Relaxed structures: NaBi2

In NaBi2, one Bi atom in 16 was replaced by Ge, Sn or Pb. All runs used one cell of 24 atoms, in which the atoms and the lattice relaxed.

NaBi2 (Fd-3m), relaxed in r2SCAN (VASP):
{"group": "Fd-3m", "origin": 2, "cell": {"a": 9.333}, "sites": [["Bi", "16d", 0, 0, 0.5], ["Na", "8a", 0.125, 0.125, 0.125]]}

Ge substituting for Bi in NaBi2 (Fd-3m), 1 in 16, relaxed in r2SCAN (VASP):
{"group": "R-3m", "cell": {"a": 13.195, "c": 15.826}, "sites": [["Bi", "9d", 0, 0.5, 0.5], ["Bi", "18f", 0, 0.2493, 0], ["Bi", "18h", 0.0829, 0.1658, 0.6562], ["Ge", "3b", 0, 0, 0.5], ["Na", "6c", 0, 0, 0.1346], ["Na", "18h", 0.003, 0.5015, 0.1273]]}

Ge substituting for Bi in NaBi2 (Fd-3m), 1 in 16, relaxed in PBEsol (Quantum ESPRESSO):
{"group": "R-3m", "cell": {"a": 13.087, "c": 15.728}, "sites": [["Bi", "9d", 0, 0.5, 0.5], ["Bi", "18f", 0, 0.2496, 0], ["Bi", "18h", 0.0829, 0.1658, 0.6571], ["Ge", "3b", 0, 0, 0.5], ["Na", "6c", 0, 0, 0.1342], ["Na", "18h", 0.0054, 0.5027, 0.1273]]}

Ge substituting for Bi in NaBi2 (Fd-3m), 1 in 16, relaxed in LDA (CP2K):
{"group": "R-3m", "cell": {"a": 13.001, "c": 15.652}, "sites": [["Bi", "9d", 0, 0.5, 0.5], ["Bi", "18f", 0, 0.25, 0], ["Bi", "18h", 0.083, 0.166, 0.6566], ["Ge", "3b", 0, 0, 0.5], ["Na", "6c", 0, 0, 0.1303], ["Na", "18h", 0.008, 0.504, 0.1256]]}

Sn substituting for Bi in NaBi2 (Fd-3m), 1 in 16, relaxed in r2SCAN (VASP):
{"group": "R-3m", "cell": {"a": 13.214, "c": 16.036}, "sites": [["Bi", "9d", 0, 0.5, 0.5], ["Bi", "18f", 0, 0.2491, 0], ["Bi", "18h", 0.0833, 0.1667, 0.6625], ["Na", "6c", 0, 0, 0.129], ["Na", "18h", 0.0032, 0.5016, 0.1265], ["Sn", "3b", 0, 0, 0.5]]}

Sn substituting for Bi in NaBi2 (Fd-3m), 1 in 16, relaxed in PBEsol (Quantum ESPRESSO):
{"group": "R-3m", "cell": {"a": 13.104, "c": 15.941}, "sites": [["Bi", "9d", 0, 0.5, 0.5], ["Bi", "18f", 0, 0.2493, 0], ["Bi", "18h", 0.0832, 0.1665, 0.6628], ["Na", "6c", 0, 0, 0.1298], ["Na", "18h", 0.0004, 0.5002, 0.1253], ["Sn", "3b", 0, 0, 0.5]]}

Pb substituting for Bi in NaBi2 (Fd-3m), 1 in 16, relaxed in r2SCAN (VASP):
{"group": "R-3m", "cell": {"a": 13.226, "c": 16.111}, "sites": [["Bi", "9d", 0, 0.5, 0.5], ["Bi", "18f", 0, 0.2489, 0], ["Bi", "18h", 0.0832, 0.1665, 0.6657], ["Na", "6c", 0, 0, 0.1268], ["Na", "18h", 0.0014, 0.5007, 0.8749], ["Pb", "3b", 0, 0, 0.5]]}

Pb substituting for Bi in NaBi2 (Fd-3m), 1 in 16, relaxed in PBEsol (Quantum ESPRESSO):
{"group": "R-3m", "cell": {"a": 13.117, "c": 16.006}, "sites": [["Bi", "9d", 0, 0.5, 0.5], ["Bi", "18f", 0, 0.2492, 0], ["Bi", "18h", 0.0832, 0.1664, 0.6659], ["Na", "6c", 0, 0, 0.1259], ["Na", "18h", 0.0002, 0.5001, 0.8749], ["Pb", "3b", 0, 0, 0.5]]}

Pb substituting for Bi in NaBi2 (Fd-3m), 1 in 16, relaxed in LDA (CP2K):
{"group": "R-3m", "cell": {"a": 13.033, "c": 15.894}, "sites": [["Bi", "9d", 0, 0.5, 0.5], ["Bi", "18f", 0, 0.2494, 0], ["Bi", "18h", 0.0832, 0.1663, 0.6649], ["Na", "6c", 0, 0, 0.1294], ["Na", "18h", 0.0029, 0.5015, 0.1265], ["Pb", "3b", 0, 0, 0.5]]}
